Relaxed structures: Hf2TiTaN

In Hf2TiTaN, one Hf atom in 12 was replaced by Zr or Nb. All runs used one cell of 30 atoms, in which the atoms and the lattice relaxed.

Hf2TiTaN (P4/mmm), relaxed in r2SCAN:
{"group": "P4/mmm", "cell": {"a": 4.476, "c": 4.109}, "sites": [["Hf", "2e", 0, 0.5, 0.5], ["N", "1b", 0, 0, 0.5], ["Ta", "1c", 0.5, 0.5, 0], ["Ti", "1a", 0, 0, 0]]}

Hf2TiTaN (P4/mmm), relaxed in HSE06:
{"group": "P4/mmm", "cell": {"a": 4.485, "c": 4.099}, "sites": [["Hf", "2e", 0, 0.5, 0.5], ["N", "1b", 0, 0, 0.5], ["Ta", "1c", 0.5, 0.5, 0], ["Ti", "1a", 0, 0, 0]]}

Hf2TiTaN (P4/mmm), relaxed in HSEsol:
{"group": "P4/mmm", "cell": {"a": 4.451, "c": 4.066}, "sites": [["Hf", "2e", 0, 0.5, 0.5], ["N", "1b", 0, 0, 0.5], ["Ta", "1c", 0.5, 0.5, 0], ["Ti", "1a", 0, 0, 0]]}

Zr substituting for Hf in Hf2TiTaN (P4/mmm), 1 in 12, relaxed in r2SCAN:
{"group": "Fmmm", "cell": {"a": 8.95, "b": 8.981, "c": 24.623}, "sites": [["Hf", "4b", 0, 0, 0.5], ["Hf", "8e", 0.25, 0.25, 0], ["Hf", "8i", 0, 0, 0.1665], ["Hf", "8i", 0, 0, 0.3332], ["Hf", "16j", 0.25, 0.25, 0.1667], ["N", "8h", 0, 0.248, 0.5], ["N", "16m", 0, 0.2499, 0.1667], ["Ta", "8d", 0.25, 0, 0.25], ["Ta", "16n", 0.2494, 0, 0.4164], ["Ti", "8c", 0, 0.25, 0.25], ["Ti", "16m", 0, 0.2488, 0.4166], ["Zr", "4a", 0, 0, 0]]}

Zr substituting for Hf in Hf2TiTaN (P4/mmm), 1 in 12, relaxed in PBEsol:
{"group": "Fmmm", "cell": {"a": 8.893, "b": 8.918, "c": 24.359}, "sites": [["Hf", "4b", 0, 0, 0.5], ["Hf", "8e", 0.25, 0.25, 0], ["Hf", "8i", 0, 0, 0.1665], ["Hf", "8i", 0, 0, 0.3332], ["Hf", "16j", 0.25, 0.25, 0.1667], ["N", "8h", 0, 0.2483, 0.5], ["N", "16m", 0, 0.2499, 0.1667], ["Ta", "8d", 0.25, 0, 0.25], ["Ta", "16n", 0.2495, 0, 0.4165], ["Ti", "8c", 0, 0.25, 0.25], ["Ti", "16m", 0, 0.249, 0.4166], ["Zr", "4a", 0, 0, 0]]}

Zr substituting for Hf in Hf2TiTaN (P4/mmm), 1 in 12, relaxed in HSE06:
{"group": "Fmmm", "cell": {"a": 8.968, "b": 8.989, "c": 24.572}, "sites": [["Hf", "4b", 0, 0, 0.5], ["Hf", "8e", 0.25, 0.25, 0], ["Hf", "8i", 0, 0, 0.1665], ["Hf", "8i", 0, 0, 0.3332], ["Hf", "16j", 0.25, 0.25, 0.1667], ["N", "8h", 0, 0.2487, 0.5], ["N", "16m", 0, 0.2499, 0.1667], ["Ta", "8d", 0.25, 0, 0.25], ["Ta", "16n", 0.2494, 0, 0.4165], ["Ti", "8c", 0, 0.25, 0.25], ["Ti", "16m", 0, 0.2489, 0.4166], ["Zr", "4a", 0, 0, 0]]}

Nb substituting for Hf in Hf2TiTaN (P4/mmm), 1 in 12, relaxed in r2SCAN:
{"group": "Fmmm", "cell": {"a": 8.938, "b": 8.943, "c": 24.553}, "sites": [["Hf", "4b", 0, 0, 0.5], ["Hf", "8e", 0.25, 0.25, 0], ["Hf", "8i", 0, 0, 0.1668], ["Hf", "8i", 0, 0, 0.3342], ["Hf", "16j", 0.25, 0.25, 0.1661], ["N", "8h", 0, 0.2497, 0], ["N", "16m", 0, 0.2496, 0.3336], ["Nb", "4a", 0, 0, 0], ["Ta", "8d", 0.25, 0, 0.25], ["Ta", "16n", 0.2452, 0, 0.0816], ["Ti", "8c", 0, 0.25, 0.25], ["Ti", "16m", 0, 0.2483, 0.0831]]}

Nb substituting for Hf in Hf2TiTaN (P4/mmm), 1 in 12, relaxed in PBEsol:
{"group": "Fmmm", "cell": {"a": 8.878, "b": 8.884, "c": 24.298}, "sites": [["Hf", "4a", 0, 0, 0], ["Hf", "8e", 0.25, 0.25, 0], ["Hf", "8i", 0, 0, 0.1657], ["Hf", "8i", 0, 0, 0.3332], ["Hf", "16j", 0.25, 0.25, 0.166], ["N", "8g", 0.2491, 0, 0.5], ["N", "16n", 0.2497, 0, 0.1664], ["Nb", "4b", 0, 0, 0.5], ["Ta", "8c", 0, 0.25, 0.25], ["Ta", "16m", 0, 0.2453, 0.4185], ["Ti", "8d", 0.25, 0, 0.25], ["Ti", "16n", 0.2481, 0, 0.4169]]}

Nb substituting for Hf in Hf2TiTaN (P4/mmm), 1 in 12, relaxed in HSE06:
{"group": "Fmmm", "cell": {"a": 8.951, "b": 8.952, "c": 24.505}, "sites": [["Hf", "4a", 0, 0, 0], ["Hf", "8e", 0.25, 0.25, 0], ["Hf", "8i", 0, 0, 0.1658], ["Hf", "8i", 0, 0, 0.3332], ["Hf", "16j", 0.25, 0.25, 0.1661], ["N", "8g", 0.2491, 0, 0.5], ["N", "16n", 0.2496, 0, 0.1663], ["Nb", "4b", 0, 0, 0.5], ["Ta", "8c", 0, 0.25, 0.25], ["Ta", "16m", 0, 0.2446, 0.4185], ["Ti", "8d", 0.25, 0, 0.25], ["Ti", "16n", 0.2478, 0, 0.4169]]}

Nb substituting for Hf in Hf2TiTaN (P4/mmm), 1 in 12, relaxed in HSEsol:
{"group": "Fmmm", "cell": {"a": 8.884, "b": 8.888, "c": 24.305}, "sites": [["Hf", "4a", 0, 0, 0], ["Hf", "8e", 0.25, 0.25, 0], ["Hf", "8i", 0, 0, 0.166], ["Hf", "8i", 0, 0, 0.3332], ["Hf", "16j", 0.25, 0.25, 0.1662], ["N", "8g", 0.2491, 0, 0.5], ["N", "16n", 0.2497, 0, 0.1664], ["Nb", "4b", 0, 0, 0.5], ["Ta", "8c", 0, 0.25, 0.25], ["Ta", "16m", 0, 0.2449, 0.4184], ["Ti", "8d", 0.25, 0, 0.25], ["Ti", "16n", 0.2482, 0, 0.4169]]}
